Relaxed structures: MoTe2

Sheets with different numbers of (001) layers were taken from layered MoTe2, stacked as in the bulk. Each sheet stands free in vacuum, and its atoms and in-plane lattice relaxed.

MoTe2 (P21/m), relaxed in LDA (CP2K):
{"group": "P2_1/m", "cell": {"a": 6.285, "b": 3.484, "c": 13.604, "beta": 92.71}, "sites": [["Mo", "2e", 0.1797, 0.25, 0.0078], ["Mo", "2e", 0.3217, 0.75, 0.507], ["Te", "2e", 0.0617, 0.25, 0.3958], ["Te", "2e", 0.0921, 0.75, 0.1515], ["Te", "2e", 0.4158, 0.75, 0.8961], ["Te", "2e", 0.4354, 0.25, 0.6512]]}

A sheet of MoTe2 (P21/m), 1 layer, relaxed in r2SCAN+D3(BJ) (VASP):
6
Lattice="3.4572 0 0 0 6.328 0 0 0 17.1456" pbc="T T F"
Te 2.593 0.506 6.521
Te 0.864 3.612 7.092
Mo 0.864 1.148 8.481
Mo 2.593 5.18 8.664
Te 2.593 2.716 10.053
Te 0.864 5.822 10.625

A sheet of MoTe2 (P21/m), 1 layer, relaxed in rev-vdW-DF2 (Quantum ESPRESSO):
6
Lattice="3.4589 0 0 0 6.3298 0 0 0 17.1456" pbc="T T F"
Te 2.594 0.502 6.488
Te 0.865 3.612 7.085
Mo 0.865 1.139 8.477
Mo 2.594 5.191 8.669
Te 2.594 2.717 10.061
Te 0.865 5.828 10.657

A sheet of MoTe2 (P21/m), 1 layer, relaxed in LDA (CP2K):
6
Lattice="3.4243 0 0 0 6.2548 0 0 0 17.1456" pbc="T T F"
Te 2.568 0.492 6.509
Te 0.856 3.57 7.102
Mo 0.856 1.125 8.476
Mo 2.568 5.13 8.67
Te 2.568 2.685 10.044
Te 0.856 5.762 10.637

A sheet of MoTe2 (P21/m), 2 layers, relaxed in r2SCAN+D3(BJ) (VASP):
12
Lattice="3.4681 0 0 0 6.3207 0 0 0 24.0345" pbc="T T F"
Te 2.601 0.479 6.422
Te 0.867 3.591 6.996
Mo 0.867 1.123 8.378
Mo 2.601 5.158 8.575
Te 2.601 2.686 9.936
Te 0.867 5.806 10.532
Te 0.867 3.023 13.51
Te 2.601 6.242 14.101
Mo 2.601 2.388 15.469
Mo 0.867 4.675 15.658
Te 0.867 0.819 17.043
Te 2.601 4.035 17.615

A sheet of MoTe2 (P21/m), 2 layers, relaxed in rev-vdW-DF2 (Quantum ESPRESSO):
12
Lattice="3.4767 0 0 0 6.3286 0 0 0 24.0345" pbc="T T F"
Te 2.607 0.454 6.402
Te 0.869 3.575 7
Mo 0.869 1.093 8.383
Mo 2.607 5.149 8.591
Te 2.607 2.666 9.95
Te 0.869 5.797 10.577
Te 0.869 3.049 13.466
Te 2.607 6.272 14.086
Mo 2.607 2.421 15.455
Mo 0.869 4.694 15.652
Te 0.869 0.843 17.039
Te 2.607 4.06 17.636

A sheet of MoTe2 (P21/m), 2 layers, relaxed in LDA (CP2K):
12
Lattice="3.4561 0 0 0 6.2637 0 0 0 24.0345" pbc="T T F"
Te 2.592 0.47 6.539
Te 0.864 3.568 7.136
Mo 0.864 1.104 8.496
Mo 2.592 5.121 8.704
Te 2.592 2.659 10.023
Te 0.864 5.766 10.663
Te 0.864 2.997 13.379
Te 2.592 6.179 14.013
Mo 2.592 2.372 15.342
Mo 0.864 4.62 15.538
Te 0.864 0.816 16.904
Te 2.592 3.991 17.498
